Relaxed structures: Pb4SnSSe4

Films of Pb4SnSSe4 with (010) faces were cut to different thicknesses. Each has the bulk's composition, and bare surfaces. Indices refer to the conventional cell of the ordered crystal (C2/m). The in-plane lattice was held at the bulk's, and all atoms relaxed.

Pb4SnSSe4 (C2/m), relaxed in r2SCAN:
{"group": "C2/m", "cell": {"a": 14.32, "b": 4.317, "c": 10.578, "beta": 119.5}, "sites": [["Pb", "4i", 0.0977, 0.5, 0.9042], ["Pb", "4i", 0.1967, 0, 0.2963], ["S", "2a", 0, 0, 0], ["Se", "4i", 0.099, 0.5, 0.4041], ["Se", "4i", 0.1964, 0, 0.7978], ["Sn", "2c", 0, 0, 0.5]]}

The (010) surface of Pb4SnSSe4 (C2/m), 4.3 Å film, relaxed in r2SCAN:
20
Lattice="12.9527 -0.001 0 -2.8793 10.1778 0 0 0 15.131" pbc="T T F"
Pb 0.753 2.039 6.455
Pb 9.32 8.138 6.455
Sn 6.476 -0.001 6.624
Pb 7.791 4.048 6.578
Pb 2.282 6.129 6.578
Se 10.797 3.137 6.73
Se -0.724 7.039 6.73
Se 3.615 1.02 6.811
Se 6.458 9.157 6.811
S 5.037 5.088 7.046
S 0 0 8.085
Se 1.422 4.069 8.32
Se 8.652 6.108 8.32
Se 7.192 1.95 8.401
Se 2.881 8.227 8.401
Sn -1.44 5.089 8.507
Pb 10.198 1.039 8.553
Pb -0.125 9.138 8.553
Pb 4.283 3.049 8.676
Pb 5.79 7.127 8.676

The (010) surface of Pb4SnSSe4 (C2/m), 4.3 Å film, relaxed in PBEsol:
20
Lattice="12.7908 -0.0002 0 -2.8427 10.0505 0 0 0 15.131" pbc="T T F"
Pb 0.742 2.023 6.485
Pb 9.206 8.027 6.485
Pb 7.701 3.995 6.619
Pb 2.247 6.055 6.619
Sn 6.395 0 6.663
Se 10.657 3.099 6.674
Se -0.709 6.952 6.674
Se 3.576 1.007 6.759
Se 6.372 9.043 6.759
S 4.974 5.025 7.018
S 0 0 8.113
Se 1.398 4.018 8.372
Se 8.55 6.033 8.372
Pb 10.064 1.03 8.512
Se 7.108 1.926 8.457
Sn -1.421 5.025 8.468
Se 2.84 8.124 8.457
Pb -0.115 9.021 8.512
Pb 4.232 3.002 8.646
Pb 5.717 7.048 8.646

The (010) surface of Pb4SnSSe4 (C2/m), 6.4 Å film, relaxed in r2SCAN:
30
Lattice="12.9527 -0.001 0 -2.8793 10.1778 0 0 0 17.262" pbc="T T F"
Se 3.662 0.936 6.5
Se 6.412 9.24 6.5
Pb 1.067 1.805 6.602
Pb 7.822 4.139 6.611
Pb 2.251 6.037 6.611
Pb 9.006 8.372 6.602
Sn 6.476 -0.001 6.653
Se 10.712 3.39 6.693
S 5.037 5.088 6.695
Se -0.639 6.787 6.693
S 0 0 8.631
Pb 10.161 1.244 8.631
Se 7.179 1.986 8.631
Pb 4.354 3.151 8.631
Se 1.361 3.955 8.631
Sn -1.44 5.089 8.631
Se 8.712 6.222 8.631
Pb 5.72 7.026 8.631
Se 2.895 8.191 8.631
Pb -0.088 8.933 8.631
Sn 6.476 -0.001 10.609
Se 10.712 3.39 10.569
S 5.037 5.088 10.567
Se -0.639 6.787 10.569
Pb 1.067 1.805 10.66
Pb 7.822 4.139 10.651
Pb 2.251 6.037 10.651
Pb 9.006 8.372 10.66
Se 3.662 0.936 10.762
Se 6.412 9.24 10.762

The (010) surface of Pb4SnSSe4 (C2/m), 6.4 Å film, relaxed in PBEsol:
30
Lattice="12.7908 -0.0002 0 -2.8427 10.0505 0 0 0 17.262" pbc="T T F"
Se 3.6 0.953 6.528
Se 6.348 9.097 6.528
Pb 0.945 1.84 6.637
Pb 7.687 4.068 6.621
Pb 2.261 5.982 6.621
Pb 9.003 8.211 6.637
Sn 6.395 0 6.657
Se 10.635 3.304 6.693
S 4.974 5.025 6.699
Se -0.687 6.746 6.693
S 0 0 8.631
Pb 10.02 1.17 8.631
Se 7.088 1.969 8.631
Pb 4.265 3.063 8.631
Se 1.341 3.959 8.631
Sn -1.421 5.025 8.631
Se 8.608 6.092 8.631
Pb 5.683 6.988 8.631
Se 2.86 8.081 8.631
Pb -0.072 8.881 8.631
Sn 6.395 0 10.605
Pb 0.945 1.84 10.625
Se 10.635 3.304 10.569
Pb 7.687 4.068 10.641
S 4.974 5.025 10.563
Pb 2.261 5.982 10.641
Se -0.687 6.746 10.569
Pb 9.003 8.211 10.625
Se 3.6 0.953 10.734
Se 6.348 9.097 10.734

The (010) surface of Pb4SnSSe4 (C2/m), 8.5 Å film, relaxed in r2SCAN:
40
Lattice="12.9527 -0.001 0 -2.8793 10.1778 0 0 0 19.393" pbc="T T F"
Pb 0.738 1.991 6.418
Pb 7.788 4.084 6.396
Pb 2.286 6.093 6.396
Pb 9.335 8.185 6.418
Sn 6.476 -0.001 6.488
Se 10.799 3.12 6.511
Se -0.725 7.056 6.511
Se 3.633 1.026 6.595
Se 6.44 9.151 6.595
S 5.037 5.088 6.766
S 0 0 8.147
Se 7.205 1.998 8.249
Se 1.429 4.088 8.238
Se 8.644 6.088 8.238
Se 2.868 8.179 8.249
Sn -1.44 5.089 8.28
Pb 10.132 1.044 8.398
Pb -0.059 9.133 8.398
Pb 4.312 3.063 8.485
Pb 5.761 7.114 8.485
Pb 0.725 2.026 10.908
Pb 9.349 8.151 10.908
Pb 7.857 4.043 10.995
Pb 2.216 6.133 10.995
Sn 6.476 -0.001 11.113
Se 10.784 3.089 11.144
Se -0.711 7.087 11.144
Se 3.607 1 11.155
S 5.037 5.088 11.246
Se 6.466 9.177 11.155
S 0 0 12.627
Se 1.404 4.062 12.798
Se 8.67 6.114 12.798
Se 7.191 1.967 12.882
Sn -1.44 5.089 12.905
Se 2.883 8.21 12.882
Pb 10.202 1.003 12.997
Pb 4.298 3.097 12.975
Pb 5.775 7.08 12.975
Pb -0.128 9.173 12.997

The (010) surface of Pb4SnSSe4 (C2/m), 8.5 Å film, relaxed in PBEsol:
40
Lattice="12.7908 -0.0002 0 -2.8427 10.0505 0 0 0 19.393" pbc="T T F"
Pb 0.727 1.965 6.544
Se 10.656 3.078 6.549
Pb 7.712 4.001 6.526
Pb 2.237 6.049 6.526
Se -0.708 6.972 6.549
Pb 9.221 8.085 6.544
Sn 6.395 0 6.632
Se 3.594 1.027 6.594
Se 6.354 9.024 6.594
S 4.974 5.025 6.77
S 0 0 8.301
Pb 10.003 1.012 8.435
Se 7.113 1.962 8.43
Se 1.401 4.049 8.369
Sn -1.421 5.025 8.352
Se 8.547 6.002 8.369
Se 2.835 8.088 8.43
Pb -0.055 9.038 8.435
Pb 4.256 3.04 8.51
Pb 5.692 7.01 8.51
Pb 0.718 1.985 10.883
Pb 9.23 8.066 10.883
Sn 6.395 0 11.041
Se 3.573 0.976 11.024
Se 10.652 3.063 10.963
Pb 7.762 4.013 10.958
Pb 2.186 6.037 10.958
Se -0.704 6.988 10.963
Se 6.375 9.074 11.024
S 4.974 5.025 11.092
S 0 0 12.623
Se 7.109 1.947 12.844
Pb 4.247 3.06 12.848
Se 1.38 3.998 12.799
Sn -1.421 5.025 12.761
Se 8.568 6.052 12.799
Pb 5.701 6.99 12.848
Se 2.839 8.103 12.844
Pb 10.053 1.024 12.867
Pb -0.105 9.027 12.867
